Relaxed structures: Pd2Ni2SiGe3

Biaxial strain was applied to Pd2Ni2SiGe3 in the (001) plane. Positive strain is tensile. Indices refer to the conventional cell of the ordered crystal (Pm). The atoms and the rest of the lattice relaxed, so that the only stress is the imposed one.

Pd2Ni2SiGe3 (Pm), -3% biaxial strain in the (001) plane, relaxed in PBEsol:
{"group": "Pm", "cell": {"a": 5.32, "b": 3.381, "c": 6.183, "beta": 90.06}, "sites": [["Ge", "1a", 0.1942, 0, 0.5808], ["Ge", "1a", 0.6696, 0, 0.921], ["Ge", "1b", 0.8278, 0.5, 0.4194], ["Ni", "1a", 0.0094, 0, 0.1861], ["Ni", "1b", 0.4963, 0.5, 0.6938], ["Pd", "1a", 0.5027, 0, 0.3023], ["Pd", "1b", 0.9955, 0.5, 0.8171], ["Si", "1b", 0.3044, 0.5, 0.0795]]}

Pd2Ni2SiGe3 (Pm), -1.5% biaxial strain in the (001) plane, relaxed in PBEsol:
{"group": "Pm", "cell": {"a": 5.402, "b": 3.433, "c": 6.062, "beta": 90.14}, "sites": [["Ge", "1a", 0.1919, 0, 0.5828], ["Ge", "1a", 0.6716, 0, 0.9174], ["Ge", "1b", 0.8262, 0.5, 0.4157], ["Ni", "1a", 0.0109, 0, 0.1868], ["Ni", "1b", 0.4946, 0.5, 0.6937], ["Pd", "1a", 0.5031, 0, 0.3042], ["Pd", "1b", 0.9946, 0.5, 0.8187], ["Si", "1b", 0.3071, 0.5, 0.0807]]}

Pd2Ni2SiGe3 (Pm), +1.5% biaxial strain in the (001) plane, relaxed in PBEsol:
{"group": "Pm", "cell": {"a": 5.566, "b": 3.538, "c": 5.85, "beta": 90.31}, "sites": [["Ge", "1a", 0.1889, 0, 0.5876], ["Ge", "1a", 0.6758, 0, 0.9098], ["Ge", "1b", 0.8227, 0.5, 0.4078], ["Ni", "1a", 0.0118, 0, 0.1885], ["Ni", "1b", 0.4932, 0.5, 0.6941], ["Pd", "1a", 0.5021, 0, 0.307], ["Pd", "1b", 0.9941, 0.5, 0.8217], ["Si", "1b", 0.3115, 0.5, 0.0834]]}

Pd2Ni2SiGe3 (Pm), +3% biaxial strain in the (001) plane, relaxed in PBEsol:
{"group": "Pm", "cell": {"a": 5.649, "b": 3.59, "c": 5.748, "beta": 90.42}, "sites": [["Ge", "1a", 0.1878, 0, 0.5904], ["Ge", "1a", 0.6779, 0, 0.9058], ["Ge", "1b", 0.8209, 0.5, 0.4037], ["Ni", "1a", 0.0117, 0, 0.1897], ["Ni", "1b", 0.493, 0.5, 0.6943], ["Pd", "1a", 0.5013, 0, 0.308], ["Pd", "1b", 0.9939, 0.5, 0.8233], ["Si", "1b", 0.3135, 0.5, 0.0848]]}

Pd2Ni2SiGe3 (Pm), +3% biaxial strain in the (001) plane, other dimensions held, relaxed in PBEsol:
{"group": "Pm", "cell": {"a": 5.649, "b": 3.59, "c": 5.954, "beta": 90.22}, "sites": [["Ge", "1a", 0.1919, 0, 0.5876], ["Ge", "1a", 0.6797, 0, 0.9106], ["Ge", "1b", 0.8192, 0.5, 0.4085], ["Ni", "1a", 0.0092, 0, 0.1898], ["Ni", "1b", 0.4959, 0.5, 0.697], ["Pd", "1a", 0.4986, 0, 0.3033], ["Pd", "1b", 0.9972, 0.5, 0.8196], ["Si", "1b", 0.3082, 0.5, 0.0836]]}
